Relaxed structures: Ba2AuGa3Al4

One point defect at a time was put into Ba2AuGa3Al4: Al-on-Ga antisite (4-fold site); Al-on-Ga antisite (5-fold site). The perfect cell has 30 atoms. Its lattice was held, and the atoms relaxed.

Ba2AuGa3Al4 (P-4m2), relaxed in r2SCAN:
{"group": "P-4m2", "cell": {"a": 4.543, "c": 11.0}, "sites": [["Al", "1c", 0.5, 0.5, 0.5], ["Al", "1d", 0, 0, 0.5], ["Al", "2g", 0, 0.5, 0.1208], ["Au", "1a", 0, 0, 0], ["Ba", "2g", 0, 0.5, 0.7507], ["Ga", "1b", 0.5, 0.5, 0], ["Ga", "2g", 0, 0.5, 0.3669]]}

Ba2AuGa3Al4 (P-4m2), relaxed in PBEsol:
{"group": "P-4m2", "cell": {"a": 4.497, "c": 10.891}, "sites": [["Al", "1c", 0.5, 0.5, 0.5], ["Al", "1d", 0, 0, 0.5], ["Al", "2g", 0, 0.5, 0.1225], ["Au", "1a", 0, 0, 0], ["Ba", "2g", 0, 0.5, 0.7497], ["Ga", "1b", 0.5, 0.5, 0], ["Ga", "2g", 0, 0.5, 0.3659]]}

A neutral Al-on-Ga antisite (4-fold site) in Ba2AuGa3Al4 (P-4m2), 30-atom cell, relaxed in r2SCAN:
{"group": "C222", "cell": {"a": 6.425, "b": 19.275, "c": 11.0}, "sites": [["Al", "2b", 0, 0.5, 0], ["Al", "2c", 0, 0.5, 0.5], ["Al", "2d", 0, 0, 0.5], ["Al", "4h", 0, 0.1681, 0.5], ["Al", "4h", 0, 0.332, 0.5], ["Al", "4k", 0.25, 0.25, 0.115], ["Al", "8l", 0.2446, 0.0825, 0.8741], ["Au", "2a", 0, 0, 0], ["Au", "4g", 0, 0.3395, 0], ["Ba", "4k", 0.25, 0.25, 0.7538], ["Ba", "8l", 0.2497, 0.4162, 0.2525], ["Ga", "4g", 0, 0.164, 0], ["Ga", "4k", 0.25, 0.25, 0.3644], ["Ga", "8l", 0.2494, 0.0839, 0.6309]]}

A neutral Al-on-Ga antisite (4-fold site) in Ba2AuGa3Al4 (P-4m2), 30-atom cell, relaxed in PBEsol:
{"group": "C222", "cell": {"a": 6.36, "b": 19.081, "c": 10.891}, "sites": [["Al", "2b", 0, 0.5, 0], ["Al", "2c", 0, 0.5, 0.5], ["Al", "2d", 0, 0, 0.5], ["Al", "4h", 0, 0.1684, 0.5], ["Al", "4h", 0, 0.3316, 0.5], ["Al", "4k", 0.25, 0.25, 0.1159], ["Al", "8l", 0.2448, 0.0825, 0.8722], ["Au", "2a", 0, 0, 0], ["Au", "4g", 0, 0.3394, 0], ["Ba", "4k", 0.25, 0.25, 0.7533], ["Ba", "8l", 0.2496, 0.4163, 0.2536], ["Ga", "4g", 0, 0.1636, 0], ["Ga", "4k", 0.25, 0.25, 0.3624], ["Ga", "8l", 0.2495, 0.0841, 0.6314]]}

A neutral Al-on-Ga antisite (5-fold site) in Ba2AuGa3Al4 (P-4m2), 30-atom cell, relaxed in r2SCAN:
30
Lattice="4.5431 4.5431 0 -4.5431 9.0862 0 0 0 10.9995" pbc="T T T"
Au 0.003 4.552 0.01
Ga -2.272 6.815 0.001
Ga 2.265 6.812 0.008
Au 0 9.086 -0.001
Ga -2.265 11.361 0.008
Au -0.003 13.621 0.01
Al 2.272 4.543 1.335
Al -2.271 9.087 1.328
Al 2.271 9.085 1.328
Ba 0 2.272 2.749
Ba 0 6.815 2.734
Ba 0 11.358 2.734
Ga 2.272 4.543 4.026
Ga -2.267 9.082 4.029
Ga 2.267 9.091 4.029
Al -0.003 4.58 5.488
Al -2.272 6.815 5.496
Al 2.237 6.817 5.489
Al 0 9.086 5.496
Al -2.237 11.356 5.489
Al 0.003 13.593 5.488
Al 0 2.272 6.947
Ga -0.011 6.825 6.97
Ga 0.011 11.347 6.97
Ba 2.272 4.543 8.263
Ba -2.267 9.082 8.263
Ba 2.267 9.09 8.263
Al 0 2.272 9.694
Al -0.002 6.817 9.674
Al 0.002 11.355 9.674

A neutral Al-on-Ga antisite (5-fold site) in Ba2AuGa3Al4 (P-4m2), 30-atom cell, relaxed in PBEsol:
30
Lattice="4.4973 4.4973 0 -4.4973 8.9946 0 0 0 10.8911" pbc="T T T"
Au 0.004 4.511 0.01
Ga -2.249 6.746 0.001
Ga 2.236 6.742 0.009
Ga -2.236 11.247 0.009
Au -0.004 13.479 0.01
Al 2.249 4.497 1.342
Al -2.248 8.996 1.333
Al 2.248 8.994 1.333
Ba 0 2.249 2.73
Ba 0 6.746 2.718
Ba 0 11.243 2.718
Ga 2.249 4.497 3.979
Ga -2.244 8.99 3.978
Ga 2.244 8.999 3.978
Al -0.004 4.532 5.433
Al -2.249 6.746 5.441
Al 2.215 6.75 5.434
Al 0 8.995 5.441
Al -2.215 11.24 5.434
Al 0.004 13.457 5.433
Al 0 2.249 6.896
Ga -0.01 6.756 6.91
Ga 0.01 11.233 6.91
Ba 2.249 4.497 8.17
Ba -2.246 8.993 8.171
Ba 2.246 8.997 8.171
Al 0 2.249 9.591
Al -0.004 6.749 9.557
Al 0.004 11.24 9.557
Au 0 8.995 10.889
